Relaxed structures: Ga6P2As3Sb

One point defect at a time was put into Ga6P2As3Sb: Sb-on-P antisite; Ga vacancy (site 3 of 4); As vacancy (site 2 of 2). The perfect cell has 24 atoms. Its lattice was held, and the atoms relaxed.

A neutral Sb-on-P antisite in Ga6P2As3Sb (Pmm2), 24-atom cell, relaxed in r2SCAN:
24
Lattice="-4.0126 0 -5.6514 4.0126 0 -5.6514 0 -12.0529 0" pbc="T T T"
Ga 0 -8.238 -11.285
Ga -1.996 -10.068 -8.364
Ga 1.996 -10.068 -8.364
P 0 -10.058 -7.057
Sb 0 -6.104 -7.066
Sb 0 -1.925 -7.067
Ga 0 -11.871 -5.592
Ga 0 -8.234 -5.614
Ga 0 -4.008 -5.584
As -2.011 -3.956 -4.25
As 2.011 -3.956 -4.25
As -2.007 -11.997 -4.227
As 2.007 -11.997 -4.227
As -2.008 -8.151 -4.235
As 2.008 -8.151 -4.235
Ga -2.014 -6.046 -3
Ga 2.014 -6.046 -3
Ga -1.873 -1.963 -2.847
Ga 1.873 -1.963 -2.847
P 0 -10.118 -1.407
Sb 0 -6.037 -1.411
P 0 -1.92 -1.416
Ga 0 -12.039 -0.022
Ga 0 -3.825 -0.012

A neutral Sb-on-P antisite in Ga6P2As3Sb (Pmm2), 24-atom cell, relaxed in PBEsol:
24
Lattice="-4.0064 0 -5.6343 4.0064 0 -5.6343 0 -12.0299 0" pbc="T T T"
Ga 0 -8.226 -11.252
Ga -1.993 -10.05 -8.334
Ga 1.993 -10.05 -8.334
P 0 -10.039 -7.039
Sb 0 -6.097 -7.044
Sb 0 -1.917 -7.047
Ga 0 -11.844 -5.574
Ga 0 -8.223 -5.595
Ga 0 -4.001 -5.57
As -2.005 -11.973 -4.214
As 2.005 -11.973 -4.214
As -2.005 -8.137 -4.221
As 2.005 -8.137 -4.221
As -2.009 -3.947 -4.238
As 2.009 -3.947 -4.238
Ga -2.011 -6.035 -2.992
Ga 2.011 -6.035 -2.992
Ga -1.868 -1.959 -2.838
Ga 1.868 -1.959 -2.838
P 0 -10.101 -1.405
Sb 0 -6.025 -1.404
P 0 -1.914 -1.411
Ga 0 -12.016 -0.022
Ga 0 -3.814 -0.013

A neutral Ga vacancy (site 3 of 4) in Ga6P2As3Sb (Pmm2), 24-atom cell, relaxed in r2SCAN:
23
Lattice="-4.0126 0 -5.6514 4.0126 0 -5.6514 0 -12.0529 0" pbc="T T T"
Ga 2.006 -10.223 -8.385
Ga -2.006 -10.132 -8.395
Ga -2.006 -1.944 -8.326
P -0.012 -10.157 -7.051
P 0.028 -1.913 -7.126
Sb -0.004 -5.995 -7.031
Ga -4.006 -8.259 -5.655
Ga -0.007 -8.259 -5.655
Ga -3.972 -0.067 -5.661
Ga -0.04 -0.067 -5.661
Ga -3.981 -3.711 -5.649
Ga -0.032 -3.711 -5.649
As 2.006 -3.863 -4.264
As -2.006 -8.176 -4.214
As 2.006 -8.157 -4.24
As -2.006 -3.7 -4.151
As 2.006 -0.025 -4.25
As -2.006 -0.217 -4.136
Ga 2.006 -5.994 -3.083
Ga -2.006 -5.93 -3.112
P -0.028 -1.913 -1.474
P 0.012 -10.157 -1.4
Sb 0.004 -5.995 -1.38

A neutral Ga vacancy (site 3 of 4) in Ga6P2As3Sb (Pmm2), 24-atom cell, relaxed in PBEsol:
23
Lattice="-4.0064 0 -5.6343 4.0064 0 -5.6343 0 -12.0299 0" pbc="T T T"
Ga 2.003 -10.241 -8.36
Ga -2.003 -10.134 -8.377
Ga -2.003 -1.943 -8.274
P 0.082 -1.917 -7.169
P -0.018 -10.16 -7.03
Sb -0.016 -5.969 -6.984
Ga -3.959 -0.101 -5.656
Ga -0.047 -0.101 -5.656
Ga -3.992 -8.258 -5.636
Ga -0.015 -8.258 -5.636
Ga -3.952 -3.666 -5.623
Ga -0.055 -3.666 -5.623
As 2.003 -3.837 -4.264
As 2.003 -0.047 -4.251
As -2.003 -8.153 -4.177
As 2.003 -8.152 -4.231
As -2.003 -3.534 -4.063
As -2.003 -0.324 -4.097
Ga 2.003 -5.975 -3.1
Ga -2.003 -5.859 -3.108
P -0.082 -1.917 -1.535
P 0.018 -10.16 -1.396
Sb 0.016 -5.969 -1.349

A neutral As vacancy (site 2 of 2) in Ga6P2As3Sb (Pmm2), 24-atom cell, relaxed in r2SCAN:
23
Lattice="-4.0126 0 -5.6514 4.0126 0 -5.6514 0 -12.0529 0" pbc="T T T"
Ga 0.094 -7.972 -11.095
Ga 2.006 -2.077 -8.437
Ga -2.006 -1.955 -8.393
Ga -2.006 -10.016 -8.34
Ga 2.006 -10.276 -8.066
Sb 0.212 -6.055 -7.24
P 0.01 -1.899 -7.069
P -0.061 -9.978 -6.899
Ga 0.037 -3.848 -5.722
Ga 0.021 -12.017 -5.638
Ga 3.991 -12.017 -5.638
Ga -0.094 -7.972 -5.443
As -2.006 -4.096 -4.354
As 2.006 -3.892 -4.251
As -2.006 -12.031 -4.19
As 2.006 -12.001 -4.172
As 2.006 -8.069 -4.169
Ga -2.006 -6.669 -3.735
Ga 2.006 -5.968 -2.915
Sb -0.212 -6.055 -1.588
P -0.01 -1.899 -1.417
P 0.061 -9.978 -1.247
Ga -0.037 -3.848 -0.07

A neutral As vacancy (site 2 of 2) in Ga6P2As3Sb (Pmm2), 24-atom cell, relaxed in PBEsol:
23
Lattice="-4.0064 0 -5.6343 4.0064 0 -5.6343 0 -12.0299 0" pbc="T T T"
Ga 0.087 -7.947 -11.064
Ga 2.003 -2.087 -8.406
Ga -2.003 -1.948 -8.36
Ga -2.003 -9.989 -8.3
Ga 2.003 -10.214 -8.056
Sb 0.257 -6.038 -7.233
P 0.01 -1.894 -7.042
P -0.061 -9.945 -6.869
Ga 0.036 -3.843 -5.696
Ga 0.024 -11.986 -5.619
Ga 3.982 -11.986 -5.619
Ga -0.087 -7.947 -5.43
As -2.003 -4.131 -4.328
As -2.003 -12.012 -4.172
As 2.003 -11.972 -4.151
As 2.003 -3.885 -4.23
As 2.003 -8.046 -4.146
Ga -2.003 -6.741 -3.819
Ga 2.003 -5.952 -2.883
Sb -0.257 -6.038 -1.598
P -0.01 -1.894 -1.408
P 0.061 -9.945 -1.234
Ga -0.036 -3.843 -0.062
